Relaxed structures: PdTe2

In PdTe2, every Te atom was replaced by S or Se. Each began in the structure of PdTe2, and the atoms and the lattice relaxed within its symmetry.

PdTe2 (P-3m1), relaxed in LDA (GPAW):
{"group": "P-3m1", "cell": {"a": 4.001, "c": 5.015}, "sites": [["Pd", "1a", 0, 0, 0], ["Te", "2d", "1/3", "2/3", 0.2678]]}

PdTe2 (P-3m1), relaxed in optB88-vdW (SIESTA):
{"group": "P-3m1", "cell": {"a": 4.116, "c": 5.295}, "sites": [["Pd", "1a", 0, 0, 0], ["Te", "2d", "1/3", "2/3", 0.2682]]}

PdS2 (P-3m1), relaxed in rev-vdW-DF2 (VASP):
{"group": "P-3m1", "cell": {"a": 3.587, "c": 4.613}, "sites": [["Pd", "1a", 0, 0, 0], ["S", "2d", "1/3", "2/3", 0.2665]]}

PdSe2 (P-3m1), relaxed in rev-vdW-DF2 (VASP):
{"group": "P-3m1", "cell": {"a": 3.779, "c": 4.823}, "sites": [["Pd", "1a", 0, 0, 0], ["Se", "2d", "1/3", "2/3", 0.2706]]}

PdSe2 (P-3m1), relaxed in optB88-vdW (SIESTA):
{"group": "P-3m1", "cell": {"a": 3.801, "c": 5.021}, "sites": [["Pd", "1a", 0, 0, 0], ["Se", "2d", "1/3", "2/3", 0.2676]]}

PdSe2 (P-3m1), held on the lattice of PdTe2, relaxed in rev-vdW-DF2 (VASP):
{"group": "P-3m1", "cell": {"a": 4.073, "c": 5.156}, "sites": [["Pd", "1a", 0, 0, 0], ["Se", "2d", "1/3", "2/3", 0.2267]]}

PdSe2 (P-3m1), held on the lattice of PdTe2, relaxed in LDA (GPAW):
{"group": "P-3m1", "cell": {"a": 4.001, "c": 5.015}, "sites": [["Pd", "1a", 0, 0, 0], ["Se", "2d", "1/3", "2/3", 0.2268]]}
